Relaxed structures: CaAuGa

Films of CaAuGa were cut with (001), (100) or (110) faces. Each has the bulk's composition, and bare surfaces. Indices refer to the conventional cell of the ordered crystal (C2/m). The in-plane lattice was held at the bulk's, and all atoms relaxed.

CaAuGa (C2/m), relaxed in PBEsol:
{"group": "C2/m", "cell": {"a": 10.367, "b": 4.533, "c": 7.216, "beta": 132.21}, "sites": [["Au", "4i", 0.1758, 0.5, 0.7318], ["Ca", "4i", 0.0505, 0, 0.3093], ["Ga", "4i", 0.1606, 0.5, 0.0983]]}

The (001) surface of CaAuGa (C2/m), 10.7 Å film, relaxed in r2SCAN:
12
Lattice="5.6925 -0.0071 0 -1.8298 4.1885 0 0 0 21.6517" pbc="T T F"
Ca 0.423 2.679 6.5
Au 3.237 1.414 6.898
Ga 3.219 3.9 7.36
Ga 1.388 0.606 8.663
Au 1.254 3.042 9.606
Ca 4.179 1.826 9.8
Ca 1.54 0.673 11.852
Au 2.635 3.645 12.046
Ga 4.331 1.892 12.989
Ga 0.67 2.786 14.291
Au 2.482 1.084 14.753
Ca 3.465 4.008 15.152

The (001) surface of CaAuGa (C2/m), 10.7 Å film, relaxed in PBEsol:
12
Lattice="5.6573 -0.0022 0 -1.8149 4.1545 0 0 0 21.6517" pbc="T T F"
Ca 0.355 2.629 6.538
Au 3.152 1.377 6.926
Ga 3.13 3.841 7.443
Ga 1.35 0.59 8.696
Au 1.272 3.029 9.602
Ca 4.158 1.816 9.819
Ca 1.528 0.667 11.833
Au 2.599 3.609 12.05
Ga 4.335 1.894 12.956
Ga 0.741 2.797 14.209
Au 2.534 1.107 14.725
Ca 3.515 4.009 15.114

The (100) surface of CaAuGa (C2/m), 7.7 Å film, relaxed in r2SCAN:
12
Lattice="7.3193 0 0 0 4.5707 0 0 0 19.9079" pbc="T T F"
Ca 5.348 0 6.57
Ga 0.627 2.285 7.285
Au 3.271 2.285 7.469
Au 0.355 0 8.514
Ga 3.057 0 8.627
Ca 5.494 2.285 9.47
Ca 1.572 2.285 10.438
Ga 4.009 0 11.28
Au 6.711 0 11.394
Au 3.795 2.285 12.439
Ga 6.439 2.285 12.622
Ca 1.718 0 13.338

The (100) surface of CaAuGa (C2/m), 7.7 Å film, relaxed in PBEsol:
12
Lattice="7.215 0 0 0 4.5336 0 0 0 19.9079" pbc="T T F"
Ca 5.253 0 6.584
Ga 0.613 2.267 7.301
Au 3.225 2.267 7.452
Au 0.32 0 8.551
Ga 2.993 0 8.635
Ca 5.405 2.267 9.463
Ca 1.56 2.267 10.444
Ga 3.973 0 11.272
Au 6.645 0 11.357
Au 3.741 2.267 12.456
Ga 6.352 2.267 12.607
Ca 1.713 0 13.324

The (110) surface of CaAuGa (C2/m), 7.8 Å film, relaxed in r2SCAN:
12
Lattice="5.6925 0.0275 0 -1.1985 5.7497 0 0 0 19.5525" pbc="T T F"
Ga 0.311 0.57 6.483
Au 1.823 2.615 6.71
Ca 4.719 3.304 7.626
Ca 1.826 5.56 7.974
Au 0.136 0.36 9.025
Ga 1.833 2.549 9.227
Ga 4.099 1.779 10.326
Au 0.103 3.941 10.528
Ca 2.907 4.518 11.579
Ca 1.213 1.024 11.927
Au 4.109 1.714 12.843
Ga -0.071 3.731 13.069

The (110) surface of CaAuGa (C2/m), 7.8 Å film, relaxed in PBEsol:
12
Lattice="5.6573 0.001 0 -1.2175 5.6861 0 0 0 19.5525" pbc="T T F"
Ga 0.308 0.546 6.487
Au 1.795 2.593 6.709
Ca 4.671 3.229 7.64
Ca 1.788 5.484 7.997
Au 0.136 0.345 9.04
Ga 1.806 2.503 9.225
Ga 4.07 1.746 10.327
Au 0.082 3.903 10.512
Ca 2.87 4.452 11.556
Ca 1.204 1.02 11.913
Au 4.08 1.656 12.844
Ga -0.09 3.702 13.065
